Relaxed structures: Cd3SeTe2

In Cd3SeTe2, one Se atom in 5 was replaced by As, Sb or Bi. All runs used one cell of 30 atoms, in which the atoms and the lattice relaxed.

Cd3SeTe2 (Cm), relaxed in PBE (VASP):
{"group": "Cm", "cell": {"a": 7.925, "b": 13.757, "c": 4.584, "beta": 125.34}, "sites": [["Cd", "2a", 0.0189, 0, 0.019], ["Cd", "4b", 0.4902, 0.1588, 0.9902], ["Se", "2a", 0.2471, 0, 0.7472], ["Te", "4b", 0.2517, 0.3345, 0.7517]]}

As substituting for Se in Cd3SeTe2 (Cm), 1 in 5, spin-polarized, relaxed in PBE (VASP):
30
Lattice="6.8688 6.8761 3.2378 6.8688 -6.8761 3.2378 9.1441 0 -6.4454" pbc="T T T"
Cd 9.151 0 -6.343
Se 11.425 0 -4.838
Cd 11.428 -2.182 -3.257
Cd 11.428 2.182 -3.257
Te 9.123 -2.267 -1.596
Te 13.733 -2.254 -1.587
Te 18.321 -2.287 -1.575
Te 9.123 2.267 -1.596
Te 13.733 2.254 -1.587
Te 18.321 2.287 -1.575
Cd 9.155 -4.687 -0.062
Cd 13.714 -4.681 -0.069
Cd 9.155 4.687 -0.062
Cd 13.714 4.681 -0.069
Cd 4.568 0 0.137
Cd 18.31 0 0.134
Cd 9.227 0 0.199
Cd 13.661 0 0.225
Te 6.863 -4.583 1.639
Te 11.438 -4.607 1.644
Se 6.857 0 1.595
As 11.431 0 1.622
Se 16.027 0 1.609
Se 20.598 0 1.613
Te 6.863 4.583 1.639
Te 11.438 4.607 1.644
Cd 11.463 -2.137 3.127
Cd 11.463 2.137 3.127
Cd 6.891 -2.17 3.18
Cd 6.891 2.17 3.18

Sb substituting for Se in Cd3SeTe2 (Cm), 1 in 5, spin-polarized, relaxed in PBE (VASP):
30
Lattice="6.9358 6.8745 3.2644 6.9358 -6.8745 3.2644 9.2175 0 -6.4646" pbc="T T T"
Cd 9.219 0 -6.354
Se 11.503 0 -4.854
Cd 11.514 -2.162 -3.245
Cd 11.514 2.162 -3.245
Te 9.183 -2.279 -1.62
Te 13.853 -2.257 -1.615
Te 9.183 2.279 -1.62
Te 13.853 2.257 -1.615
Te 18.466 -2.291 -1.533
Te 18.466 2.291 -1.533
Cd 9.239 -4.681 -0.055
Cd 13.84 -4.665 -0.06
Cd 9.239 4.681 -0.055
Cd 13.84 4.665 -0.06
Cd 4.576 0 0.151
Cd 9.171 0 0.159
Cd 13.927 0 0.191
Cd 18.525 0 0.177
Te 11.543 -4.629 1.642
Se 6.861 0 1.617
Sb 11.53 0 1.629
Se 16.232 0 1.64
Te 11.543 4.629 1.642
Te 6.96 -4.577 1.67
Se 20.804 0 1.655
Te 6.96 4.577 1.67
Cd 6.971 -2.167 3.215
Cd 6.971 2.167 3.215
Cd 11.579 -2.262 3.27
Cd 11.579 2.262 3.27

Bi substituting for Se in Cd3SeTe2 (Cm), 1 in 5, spin-polarized, relaxed in PBE (VASP):
30
Lattice="6.949 6.884 3.2715 6.949 -6.884 3.2715 9.2392 0 -6.4876" pbc="T T T"
Cd 9.24 0 -6.371
Se 6.959 0 -4.884
Se 11.522 0 -4.869
Cd 11.533 -2.162 -3.258
Cd 11.533 2.162 -3.258
Te 9.196 -2.29 -1.635
Te 13.883 -2.264 -1.637
Te 9.196 2.29 -1.635
Te 13.883 2.264 -1.637
Te 18.498 -2.296 -1.534
Te 18.498 2.296 -1.534
Cd 9.262 -4.687 -0.061
Cd 13.869 -4.664 -0.072
Cd 9.262 4.687 -0.061
Cd 13.869 4.664 -0.072
Cd 4.567 0 0.146
Cd 9.102 0 0.122
Cd 14.027 0 0.155
Cd 18.587 0 0.172
Te 11.57 -4.642 1.638
Se 6.842 0 1.632
Bi 11.547 0 1.605
Se 16.297 0 1.644
Te 11.57 4.642 1.638
Te 6.991 -4.586 1.678
Te 6.991 4.586 1.678
Cd 6.985 -2.176 3.222
Cd 6.985 2.176 3.222
Cd 11.602 -2.313 3.317
Cd 11.602 2.313 3.317
